Ag6Al (R-3)

The starting structure is a calculated one from the Alexandria database (agm003258673).

How was it computed?
Our DFT code relaxed the cell in r2SCAN, with our DFT code's soft PAW datasets, plane waves to 500 eV, Gaussian smearing of 0.1 eV. A copy was also relaxed with PBEsol (our DFT code) and the machine-learned potential MACE-MPA-0.

Computing times, on virtual CPUs of a shared AMD EPYC server
Method | k-points | One run
r2SCAN (our DFT code) | 8×8×8 | 67 s on 1 CPU
r2SCAN (VASP) | 8×8×8 | not given
PBEsol (our DFT code) | 8×8×8 | 42 s on 1 CPU
MS0 (VASP) | 8×8×8 | not given
r2SCAN+SOC (our DFT code) | 8×8×8 | 70 s on 6 CPUs
HSE06 (our DFT code) | 8×8×8 | 53 s on 8 CPUs
MACE-MPA-0 | n/a | under 1 s on 1 CPU
One run is the wall time to compute the 7-atom cell from scratch, at fixed geometry with those k-points, plus any analysis of its bands, orbitals and charges, which differs between methods.

The density of states is a broadened average over interpolated bands, and can be 20% or more from the value at the Fermi level itself.

Where are the atoms?
data_Ag6Al
_symmetry_space_group_name_H-M 'R-3'
_symmetry_Int_Tables_number 148
_cell_length_a 7.631
_cell_length_b 7.631
_cell_length_c 7.058
_cell_angle_alpha 90
_cell_angle_beta 90
_cell_angle_gamma 120
loop_
_atom_site_label
_atom_site_fract_x
_atom_site_fract_y
_atom_site_fract_z
Al1 0 0 0
Ag1 0.4284 0.1464 0.0038

What does the calculation predict?
Property | Method and value
Formation energy (eV/atom) | r2SCAN gives −0.021, PBEsol gives −0.057, MACE-MPA-0 gives −0.037
Volume per atom (Å³) | r2SCAN gives 16.95, PBEsol gives 16.43, MACE-MPA-0 gives 17.58
Bulk modulus (GPa) | PBEsol gives 119, MACE-MPA-0 gives 82
Density of states at E_F (states/eV per atom) | r2SCAN gives 0.29, PBEsol gives 0.31
Shear modulus (GPa) | PBEsol gives 28, MACE-MPA-0 gives 21
Debye temperature from elasticity (K) | PBEsol gives 225, MACE-MPA-0 gives 197
Highest phonon at Γ (cm⁻¹) | PBEsol gives 198, MACE-MPA-0 gives 171

It has no band gap in r2SCAN. It has none in HSE06 either.

What is known of its stability?
At 0 K, PBEsol finds no imaginary vibration at the zone centre.